Computed properties of Ca2Sr6NiPd (Amm2)

This crystal was derived from BaSr3Pd (I4mm) by replacing Ba by Ca, then replacing 50% of the Pd by Ni in an ordered pattern.

Method
The geometry is from PBEsol (our DFT code, 420 eV cutoff) under symmetry constraints. Values from the hybrid HSE06 (our DFT code) and the machine-learned potential MACE-MPA-0 follow a separate relaxation.

Computing times, on virtual CPUs of a shared AMD EPYC server
Method | k-points | One run
PBEsol (our DFT code) | 4×4×4 | 65 s on 1 CPU
OFR2 (VASP) | 4×4×4 | not given
r2SCAN (VASP) | 4×4×4 | not given
HSE06 (our DFT code) | 4×4×4 | 78 s on 6 CPUs
MACE-MPA-0 | n/a | under 1 s on 1 CPU
One run is the wall time to compute the 10-atom cell from scratch, at fixed geometry with those k-points, plus any analysis of its bands, orbitals and charges, which differs between methods.

The properties listed below are for a state with no moment on Ni. HSE06 tends to make a metal's bands too wide and its moments too large, so a GGA is often nearer to measurement. The density of states is a broadened average over interpolated bands, and can be 20% or more from the value at the Fermi level itself.

Structure
{"space_group": "Amm2 (No. 38)", "abc_angstrom": [8.33, 8.34, 11.645], "angles": [90, 90, 90], "sites": [["Sr", "2a", 0, 0, 0.512], ["Sr", "2b", 0.5, 0, 0.0081], ["Sr", "8f", 0.2463, 0.2523, 0.2544], ["Ni", "2a", 0, 0, 0.76], ["Pd", "2b", 0.5, 0, 0.2618], ["Ca", "2a", 0, 0, 0.9936], ["Ca", "2b", 0.5, 0, 0.5011]]}

Stability
At 0 K, PBEsol finds no imaginary vibration at the zone centre.

Properties
Property | PBEsol | HSE06 | MACE-MPA-0
Formation energy (eV/atom) | −0.129 | −0.161 | −0.151
Volume per atom (Å³) | 40.45 | 43.53 | 43.40
Bulk modulus (GPa) | 18 | 16 | 17
Density of states within 0.4 eV of E_F (states/eV per atom) | 0.72 | 0.61 | n/a
Shear modulus (GPa) | 12 | 11 | 10
Debye temperature from elasticity (K) | 188 | 182 | 177

It has no band gap in PBEsol. It has none in HSE06 either. Local-orbital LDA in the program SIESTA disagrees on the volume per atom, giving 36.87 Å³.